Relaxed structures: Rh7Al

In Rh7Al, every Rh atom was replaced by Co, Cu or Ru. Each began in the structure of Rh7Al, and the atoms and the lattice relaxed within its symmetry.

Rh7Al (Fm-3m), relaxed in optB88-vdW (VASP):
{"group": "Fm-3m", "cell": {"a": 7.646}, "sites": [["Al", "4b", 0, 0, 0.5], ["Rh", "4a", 0, 0, 0], ["Rh", "24d", 0, 0.25, 0.25]]}

Rh7Al (Fm-3m), relaxed in rMS-RPBEl (VASP):
{"group": "Fm-3m", "cell": {"a": 7.59}, "sites": [["Al", "4b", 0, 0, 0.5], ["Rh", "4a", 0, 0, 0], ["Rh", "24d", 0, 0.25, 0.25]]}

Co7Al (Fm-3m), spin-polarized, relaxed in optB88-vdW (VASP):
{"group": "Fm-3m", "cell": {"a": 7.053}, "sites": [["Al", "4b", 0, 0, 0.5], ["Co", "4a", 0, 0, 0], ["Co", "24d", 0, 0.25, 0.25]]}

Co7Al (Fm-3m), spin-polarized, relaxed in rMS-RPBEl (VASP):
{"group": "Fm-3m", "cell": {"a": 7.098}, "sites": [["Al", "4b", 0, 0, 0.5], ["Co", "4a", 0, 0, 0], ["Co", "24d", 0, 0.25, 0.25]]}

Co7Al (Fm-3m), spin-polarized, relaxed in HSE06 (our DFT code):
{"group": "Fm-3m", "cell": {"a": 7.197}, "sites": [["Al", "4b", 0, 0, 0.5], ["Co", "4a", 0, 0, 0], ["Co", "24d", 0, 0.25, 0.25]]}

Cu7Al (Fm-3m), relaxed in optB88-vdW (VASP):
{"group": "Fm-3m", "cell": {"a": 7.318}, "sites": [["Al", "4b", 0, 0, 0.5], ["Cu", "4a", 0, 0, 0], ["Cu", "24d", 0, 0.25, 0.25]]}

Cu7Al (Fm-3m), relaxed in rMS-RPBEl (VASP):
{"group": "Fm-3m", "cell": {"a": 7.242}, "sites": [["Al", "4b", 0, 0, 0.5], ["Cu", "4a", 0, 0, 0], ["Cu", "24d", 0, 0.25, 0.25]]}

Ru7Al (Fm-3m), relaxed in optB88-vdW (VASP):
{"group": "Fm-3m", "cell": {"a": 7.625}, "sites": [["Al", "4b", 0, 0, 0.5], ["Ru", "4a", 0, 0, 0], ["Ru", "24d", 0, 0.25, 0.25]]}

Ru7Al (Fm-3m), relaxed in rMS-RPBEl (VASP):
{"group": "Fm-3m", "cell": {"a": 7.579}, "sites": [["Al", "4b", 0, 0, 0.5], ["Ru", "4a", 0, 0, 0], ["Ru", "24d", 0, 0.25, 0.25]]}

Ru7Al (Fm-3m), relaxed in HSE06 (our DFT code):
{"group": "Fm-3m", "cell": {"a": 7.529}, "sites": [["Al", "4b", 0, 0, 0.5], ["Ru", "4a", 0, 0, 0], ["Ru", "24d", 0, 0.25, 0.25]]}

Cu7Al (Fm-3m), held on the lattice of Rh7Al, relaxed in r2SCAN (our DFT code):
{"group": "Fm-3m", "cell": {"a": 7.588}, "sites": [["Al", "4b", 0, 0, 0.5], ["Cu", "4a", 0, 0, 0], ["Cu", "24d", 0, 0.25, 0.25]]}

Cu7Al (Fm-3m), held on the lattice of Rh7Al, relaxed in PBEsol (our DFT code):
{"group": "Fm-3m", "cell": {"a": 7.553}, "sites": [["Al", "4b", 0, 0, 0.5], ["Cu", "4a", 0, 0, 0], ["Cu", "24d", 0, 0.25, 0.25]]}

Cu7Al (Fm-3m), held on the lattice of Rh7Al, relaxed in optB88-vdW (VASP):
{"group": "Fm-3m", "cell": {"a": 7.646}, "sites": [["Al", "4b", 0, 0, 0.5], ["Cu", "4a", 0, 0, 0], ["Cu", "24d", 0, 0.25, 0.25]]}

Cu7Al (Fm-3m), held on the lattice of Rh7Al, relaxed in rMS-RPBEl (VASP):
{"group": "Fm-3m", "cell": {"a": 7.59}, "sites": [["Al", "4b", 0, 0, 0.5], ["Cu", "4a", 0, 0, 0], ["Cu", "24d", 0, 0.25, 0.25]]}

Cu7Al (Fm-3m), held on the lattice of Rh7Al, relaxed in HSE06 (our DFT code):
{"group": "Fm-3m", "cell": {"a": 7.551}, "sites": [["Al", "4b", 0, 0, 0.5], ["Cu", "4a", 0, 0, 0], ["Cu", "24d", 0, 0.25, 0.25]]}
